Crystal record: BiRu2AlO6 (R3)

BiRu2AlO6 was derived from BiFe2AlO6 (R3; itself made from BiFeO3 by substitution) by replacing Fe by Ru.

How was it computed?
Structure relaxed by r2SCAN in the program VASP. Relaxed separately: PBE (Quantum ESPRESSO) and the machine-learned potential PET-OMat-S.

Computing times, on virtual CPUs of a shared server
Method | k-points | One run
r2SCAN (VASP) | 7×7×7 | not given
r2SCAN (GPAW) | 7×7×7 | 6.6 min on 8 CPUs
PBE (Quantum ESPRESSO) | 7×7×7 | not given
revTPSS (VASP) | 7×7×7 | not given
PET-OMat-S | n/a | under 1 s on 1 CPU
One run is the wall time to compute the 10-atom cell from scratch, at fixed geometry with those k-points, plus any analysis of its bands, orbitals and charges, which differs between methods.

The density of states is a broadened average over interpolated bands, and can be 20% or more from the value at the Fermi level itself.

Where are the atoms?
data_BiRu2AlO6
_symmetry_space_group_name_H-M 'R3'
_symmetry_Int_Tables_number 146
_cell_length_a 5.26
_cell_length_b 5.26
_cell_length_c 14.16
_cell_angle_alpha 90
_cell_angle_beta 90
_cell_angle_gamma 120
loop_
_atom_site_label
_atom_site_fract_x
_atom_site_fract_y
_atom_site_fract_z
O1 0.3296 0.3377 0.1266
O2 0.081 0.369 0.2768
Al1 0 0 0.5167
Ru1 0 0 0.2092
Ru2 0 0 0.7153
Bi1 0 0 0.0025

What does the calculation predict?
Method | Formation energy (eV/atom) | Volume per atom (Å³) | Bulk modulus (GPa) | Density of states at E_F (states/eV per atom)
r2SCAN | n/a | 11.31 | n/a | 0.84
PBE | −1.245 | 11.59 | n/a | 0.92
PET-OMat-S | n/a | 11.61 | 189 | n/a

It has no band gap in r2SCAN, and the states at the Fermi level are mainly Ru d.

What is known of its stability?
At 0 K, PET-OMat-S finds no imaginary vibration in a supercell of 80 atoms.